Relaxed structures: In4GaPAs4

Films of In4GaPAs4 with (11-20) faces were cut to different thicknesses. Each has the bulk's composition, and bare surfaces. Indices refer to the conventional cell of the ordered crystal (R3m). The in-plane lattice was held at the bulk's, and all atoms relaxed.

The (11-20) surface of In4GaPAs4 (R3m), 4.2 Å film, relaxed in PBEsol (VASP):
20
Lattice="17.4056 0 0 -1.0219 7.2328 0 0 0 15.1087" pbc="T T F"
As 16.727 3.772 6.142
As 2.419 6.777 6.149
As 13.609 0.793 6.158
P 9.462 5.121 6.348
As 6.66 2.439 6.401
In 11.326 0.09 7.23
In 14.447 3.043 7.217
In 0.15 6.015 7.227
In 4.317 1.716 7.327
Ga 7.409 4.591 7.287
Ga 7.919 0.974 7.822
In 3.806 5.332 7.782
In 0.661 2.399 7.881
In 10.815 3.706 7.878
In 13.936 6.659 7.892
As 6.149 6.055 8.707
P 9.973 1.505 8.761
As 17.238 0.156 8.966
As 2.929 3.16 8.96
As 13.099 4.41 8.951

The (11-20) surface of In4GaPAs4 (R3m), 6.3 Å film, relaxed in PBEsol (VASP):
30
Lattice="17.4056 0 0 -1.0219 7.2328 0 0 0 17.2175" pbc="T T F"
As 13.735 0.636 6.18
As -0.505 3.576 6.18
As 2.672 6.495 6.186
P 9.564 5.013 6.336
As 6.894 2.244 6.401
In 14.412 3.08 6.816
In 0.179 6.017 6.827
In 11.264 0.151 6.882
In 4.375 1.688 6.87
Ga 7.401 4.559 7.022
As 17.223 0.157 8.609
Ga 7.617 1.294 8.609
P 9.992 1.547 8.609
In 0.3 2.77 8.609
As 2.955 3.075 8.609
In 10.425 4.089 8.609
As 13.057 4.464 8.609
In 3.504 5.671 8.609
As 6.164 6.008 8.609
In 13.544 7.077 8.609
Ga 7.401 4.559 10.196
In 11.264 0.151 10.335
In 4.375 1.688 10.347
In 14.412 3.08 10.401
In 0.179 6.017 10.391
As 6.894 2.244 10.816
P 9.564 5.013 10.882
As 13.735 0.636 11.038
As -0.505 3.576 11.038
As 2.672 6.495 11.031

The (11-20) surface of In4GaPAs4 (R3m), 8.4 Å film, relaxed in PBEsol (VASP):
40
Lattice="17.4056 0 0 -1.0219 7.2328 0 0 0 19.3262" pbc="T T F"
As 13.696 0.649 6.117
As -0.507 3.582 6.105
As 2.67 6.519 6.116
P 9.554 5.023 6.351
As 6.897 2.252 6.465
In 14.468 3.017 6.918
In 0.236 5.957 6.926
In 11.298 0.115 7.032
In 4.413 1.629 7.026
Ga 7.438 4.539 7.163
In 0.395 2.665 8.417
In 3.586 5.58 8.417
In 13.648 6.964 8.401
In 10.524 4.015 8.488
Ga 7.679 1.218 8.571
As 17.281 0.092 8.663
P 10.03 1.508 8.708
As 3.003 3.029 8.7
As 13.132 4.394 8.679
As 6.204 5.964 8.701
As 13.643 0.778 10.647
As 6.715 2.348 10.625
P 9.519 5.124 10.619
As 2.492 6.646 10.626
As 16.77 3.709 10.663
In 11.035 0.398 10.839
Ga 7.168 4.834 10.755
In 4.097 1.964 10.909
In 14.159 3.348 10.925
In -0.116 6.281 10.909
Ga 7.949 0.922 12.163
In 10.787 3.731 12.294
In 3.902 5.246 12.3
In 0.747 2.34 12.401
In 13.957 6.634 12.408
As 6.386 5.868 12.861
P 10.065 1.407 12.975
As 3.181 2.903 13.21
As 13.185 4.265 13.209
As -1.018 7.199 13.221
